Relaxed structures: Bi2O2S

Films of Bi2O2S with (100) faces were cut to different thicknesses. Each has the bulk's composition, and bare surfaces. The in-plane lattice was held at the bulk's, and all atoms relaxed.

Bi2O2S (I4/mmm), relaxed in LDA (CP2K):
{"group": "I4/mmm", "cell": {"a": 3.814, "c": 11.888}, "sites": [["Bi", "4e", 0, 0, 0.3581], ["O", "4d", 0, 0.5, 0.25], ["S", "2a", 0, 0, 0]]}

The (100) surface of Bi2O2S (I4/mmm), 3.8 Å film, relaxed in PBEsol (VASP):
10
Lattice="11.914 0 0 0 3.818 0 0 0 14.9095" pbc="T T F"
Bi 2.025 1.909 6.367
Bi 9.889 1.909 6.367
O 3.339 0 6.522
O 8.575 0 6.522
S 0 0 6.884
S 5.957 1.909 8.025
O 2.618 1.909 8.388
O 9.296 1.909 8.388
Bi 3.932 0 8.542
Bi 7.982 0 8.542

The (100) surface of Bi2O2S (I4/mmm), 3.8 Å film, relaxed in LDA (CP2K):
10
Lattice="11.8896 0 0 0 3.8135 0 0 0 14.9095" pbc="T T F"
Bi 1.975 1.907 6.404
Bi 9.915 1.907 6.404
O 3.289 0 6.511
O 8.6 0 6.511
S 0 0 7.093
S 5.945 1.907 7.816
O 2.655 1.907 8.398
O 9.234 1.907 8.398
Bi 3.97 0 8.506
Bi 7.919 0 8.506

The (100) surface of Bi2O2S (I4/mmm), 5.7 Å film, relaxed in LDA (CP2K):
15
Lattice="11.8896 0 0 0 3.8135 0 0 0 16.819" pbc="T T F"
O 2.832 0 6.33
O 9.057 0 6.33
Bi 1.775 1.907 6.573
Bi 10.114 1.907 6.573
S 5.945 1.907 6.821
S 0 0 8.409
Bi 4.377 0 8.409
Bi 7.513 0 8.409
O 2.82 1.907 8.409
O 9.07 1.907 8.409
S 5.945 1.907 9.998
Bi 1.775 1.907 10.246
Bi 10.114 1.907 10.246
O 2.832 0 10.489
O 9.057 0 10.489

The (100) surface of Bi2O2S (I4/mmm), 7.6 Å film, relaxed in LDA (CP2K):
20
Lattice="11.8896 0 0 0 3.8135 0 0 0 18.7285" pbc="T T F"
O 3.053 0 6.332
O 8.837 0 6.332
Bi 1.819 1.907 6.488
Bi 10.071 1.907 6.488
S 5.945 1.907 6.914
S 0 0 7.732
Bi 4.249 0 8.157
Bi 7.64 0 8.157
O 2.85 1.907 8.314
O 9.039 1.907 8.314
O 3.095 0 10.414
O 8.795 0 10.414
Bi 1.696 1.907 10.572
Bi 10.194 1.907 10.572
S 5.945 1.907 10.997
S 0 0 11.814
Bi 4.126 0 12.24
Bi 7.764 0 12.24
O 2.892 1.907 12.397
O 8.998 1.907 12.397
